Monoclinic CdGaBiTe2Se2 from first principles

CdGaBiTe2Se2 was derived from CdIn2S2Se2 (C2) by replacing S by Te, then replacing In by Bi, then replacing 50% of the Bi by Ga in an ordered pattern.

Method
Structure relaxed by PBEsol in our DFT code. Also run on that structure: MVS (VASP). Relaxed separately: the machine-learned potential SevenNet-l3i5.

Computing times, on virtual CPUs of a shared Intel Xeon server
Method | k-points | One run
PBEsol (our DFT code) | 7×7×7 | 3.1 min on 1 CPU
MVS (VASP) | 7×7×7 | not given
HSE06 (our DFT code) | 4×4×4 | 2.2 min on 2 CPUs
HISS+SOC (our DFT code) | 4×4×4 | 6.3 min on 8 CPUs
SevenNet-l3i5 | n/a | under 1 s on 1 CPU
One run is the wall time to compute the 7-atom cell from scratch, at fixed geometry with those k-points, plus any analysis of its bands, orbitals and charges, which differs between methods.

MVS is the meta-GGA “made very simple”, a forerunner of SCAN. The density of states is a broadened average over interpolated bands, and can be 20% or more from the value at the Fermi level itself.

Structure
The crystal is monoclinic (C2). Its primitive cell in fractional coordinates:
a, b, c = 6.036, 6.036, 6.832 Å; α, β, γ = 116.63°, 116.63°, 91.08°
Te 0.0498 0.3858 0.9208
Te 0.6142 0.9502 0.0792
Se 0.8301 0.5931 0.4527
Se 0.4069 0.1699 0.5473
Cd 0.0547 0.9453 0
Ga 0.5187 0.4813 0
Bi 0.3057 0.6943 0.5

Properties
Property | Method and value
Formation energy (eV/atom) | PBEsol gives −0.218, SevenNet-l3i5 gives −0.272
Volume per atom (Å³) | PBEsol gives 27.32, SevenNet-l3i5 gives 29.57
Bulk modulus (GPa) | PBEsol gives 34, SevenNet-l3i5 gives 25
Density of states within 0.4 eV of E_F (states/eV per atom) | PBEsol gives 0.29, MVS gives 0.19
Shear modulus (GPa) | PBEsol gives 11, SevenNet-l3i5 gives 8
Debye temperature from elasticity (K) | PBEsol gives 140, SevenNet-l3i5 gives 121

It has no band gap in PBEsol, and the states at the Fermi level are mainly Te p and Se p. r2SCAN in the program VASP has no result, as its cell changes shape by over a third as it relaxes.

Stability
At 0 K, PBEsol finds no imaginary vibration at the zone centre, though SevenNet-l3i5 finds it unstable, with imaginary vibration in a supercell of 56 atoms (down to 38i cm⁻¹).